Relaxed structures: Ga3AlP2SbAs

Hydrostatic pressure was applied to Ga3AlP2SbAs. The atoms and the lattice relaxed at each pressure.

Ga3AlP2SbAs (P1), at 1 GPa, relaxed in HSE06 (VASP):
16
Lattice="-6.5638 3.994 -0.0047 6.5572 3.9833 0.0054 -0.002 -3.9892 -6.9194" pbc="T T T"
Ga -0.036 -0.061 -5.869
Ga -0.166 4.06 -5.903
Sb -4.145 0.004 -5.808
As 2.431 0 -5.791
As -0.843 -1.992 -4.59
Sb -0.863 1.997 -4.567
Ga 3.249 1.926 -4.512
Ga -3.439 2.072 -4.484
P 2.526 1.969 -2.256
Al 0.031 5.99 -2.256
P -4.13 2.015 -2.241
Al 0.132 1.978 -2.168
Ga -3.146 3.977 -1.271
P -0.845 0.011 -1.227
P -0.752 3.971 -1.208
Ga 3.316 3.993 -1.205

Ga3AlP2SbAs (P1), at 1 GPa, relaxed in PBEsol (VASP):
16
Lattice="-6.5444 3.9828 -0.0054 6.5371 3.9709 0.0058 -0.0023 -3.9772 -6.8936" pbc="T T T"
Ga -0.039 -0.057 -5.852
Ga -0.177 4.048 -5.891
Sb -4.141 0.005 -5.788
As 2.421 0.001 -5.77
As -0.842 -1.984 -4.579
Ga 3.237 1.921 -4.494
Sb -0.866 1.993 -4.55
Ga -3.438 2.066 -4.459
P -4.114 2.011 -2.221
Al 0.143 1.97 -2.155
P 2.53 1.959 -2.243
Al 0.032 5.973 -2.247
Ga -3.126 3.964 -1.265
P -0.85 0.011 -1.229
P -0.747 3.959 -1.205
Ga 3.306 3.98 -1.203

Ga3AlP2SbAs (P1), at 1 GPa, relaxed in r2SCAN (VASP):
16
Lattice="-6.5626 3.9901 -0.0055 6.5558 3.979 0.0052 -0.0022 -3.9843 -6.912" pbc="T T T"
Ga -0.034 -0.062 -5.864
Ga -0.169 4.057 -5.901
Sb -4.148 0.004 -5.801
As 2.43 0 -5.784
As -0.843 -1.99 -4.587
Sb -0.864 1.995 -4.566
Ga 3.251 1.924 -4.507
Ga -3.438 2.07 -4.478
P 2.526 1.966 -2.253
Al 0.031 5.984 -2.254
P -4.13 2.015 -2.238
Al 0.133 1.977 -2.164
Ga -3.143 3.974 -1.268
P -0.848 0.012 -1.227
P -0.751 3.967 -1.207
Ga 3.316 3.991 -1.205

Ga3AlP2SbAs (P1), at 2 GPa, relaxed in HSE06 (VASP):
16
Lattice="-6.5374 3.9777 -0.005 6.5306 3.9665 0.0057 -0.0022 -3.9728 -6.89" pbc="T T T"
Ga -0.169 4.043 -5.88
Ga -0.036 -0.061 -5.845
Sb -4.13 0.004 -5.784
As 2.421 0.001 -5.767
As -0.839 -1.983 -4.57
Ga 3.236 1.918 -4.492
Sb -0.861 1.988 -4.547
Ga -3.428 2.064 -4.463
P -4.115 2.007 -2.228
Al 0.134 1.969 -2.158
P 2.517 1.96 -2.245
Al 0.03 5.965 -2.247
Ga -3.13 3.96 -1.266
P -0.844 0.011 -1.225
P -0.747 3.955 -1.204
Ga 3.302 3.976 -1.2

Ga3AlP2SbAs (P1), at 2 GPa, relaxed in PBEsol (VASP):
16
Lattice="-6.5176 3.966 -0.0058 6.5099 3.9535 0.0062 -0.0025 -3.9601 -6.8628" pbc="T T T"
Ga -0.18 4.031 -5.868
Ga -0.038 -0.056 -5.827
Sb -4.125 0.005 -5.763
As 2.411 0.001 -5.744
As -0.838 -1.975 -4.559
Ga 3.224 1.913 -4.473
Sb -0.864 1.984 -4.528
Ga -3.428 2.057 -4.437
P 2.522 1.949 -2.231
P -4.099 2.003 -2.207
Al 0.031 5.948 -2.238
Al 0.146 1.96 -2.145
Ga -3.109 3.947 -1.26
P -0.849 0.01 -1.228
P -0.742 3.941 -1.201
Ga 3.291 3.963 -1.197

Ga3AlP2SbAs (P1), at 2 GPa, relaxed in r2SCAN (VASP):
16
Lattice="-6.5365 3.9734 -0.0054 6.5294 3.9619 0.0056 -0.0023 -3.9677 -6.8821" pbc="T T T"
Ga -0.168 4.037 -5.877
Ga -0.035 -0.065 -5.84
Sb -4.131 0.006 -5.776
As 2.418 0.002 -5.759
As -0.84 -1.984 -4.567
Ga 3.237 1.917 -4.486
Sb -0.862 1.984 -4.545
Ga -3.426 2.064 -4.456
P -4.115 2.008 -2.225
Al 0.135 1.967 -2.154
P 2.517 1.958 -2.242
Al 0.03 5.959 -2.245
Ga -3.127 3.958 -1.263
P -0.847 0.011 -1.224
P -0.747 3.95 -1.203
Ga 3.302 3.975 -1.199

Ga3AlP2SbAs (P1), at 4 GPa, relaxed in HSE06 (VASP):
16
Lattice="-6.4951 3.9517 -0.005 6.4879 3.9399 0.0058 -0.0021 -3.9465 -6.844" pbc="T T T"
Ga -0.035 -0.059 -5.807
Ga -0.171 4.017 -5.843
Sb -4.104 0.004 -5.747
As 2.406 0.001 -5.729
As -0.833 -1.968 -4.539
Ga 3.215 1.905 -4.461
Sb -0.857 1.975 -4.514
Ga -3.41 2.05 -4.429
P 2.504 1.946 -2.227
P -4.09 1.994 -2.207
Al 0.029 5.926 -2.233
Al 0.138 1.954 -2.144
Ga -3.105 3.932 -1.259
P -0.841 0.01 -1.221
P -0.74 3.928 -1.199
Ga 3.279 3.95 -1.192

Ga3AlP2SbAs (P1), at 4 GPa, relaxed in PBEsol (VASP):
16
Lattice="-6.4686 3.9354 -0.0069 6.4601 3.9214 0.0072 -0.0031 -3.9287 -6.8054" pbc="T T T"
Ga -0.037 -0.054 -5.78
Ga -0.186 3.999 -5.828
Sb -4.099 0.005 -5.714
As 2.393 0.001 -5.694
As -0.831 -1.958 -4.524
Sb -0.862 1.97 -4.49
Ga 3.2 1.898 -4.433
Ga -3.409 2.041 -4.393
P 2.507 1.932 -2.208
P -4.071 1.99 -2.178
Al 0.029 5.901 -2.223
Al 0.151 1.943 -2.127
P -0.849 0.01 -1.229
Ga -3.077 3.915 -1.247
P -0.732 3.909 -1.195
Ga 3.263 3.932 -1.186

Ga3AlP2SbAs (P1), at 4 GPa, relaxed in r2SCAN (VASP):
16
Lattice="-6.4885 3.9436 -0.0064 6.4808 3.931 0.0061 -0.0028 -3.9369 -6.8278" pbc="T T T"
Ga -0.034 -0.061 -5.797
Ga -0.172 4.007 -5.837
Sb -4.103 0.004 -5.731
As 2.401 0.001 -5.714
As -0.833 -1.966 -4.533
Sb -0.858 1.971 -4.508
Ga 3.214 1.9 -4.449
Ga -3.407 2.048 -4.417
P 2.501 1.941 -2.221
P -4.087 1.994 -2.2
Al 0.028 5.915 -2.229
Al 0.139 1.95 -2.136
Ga -3.099 3.926 -1.253
P -0.845 0.011 -1.221
P -0.74 3.92 -1.197
Ga 3.274 3.944 -1.189
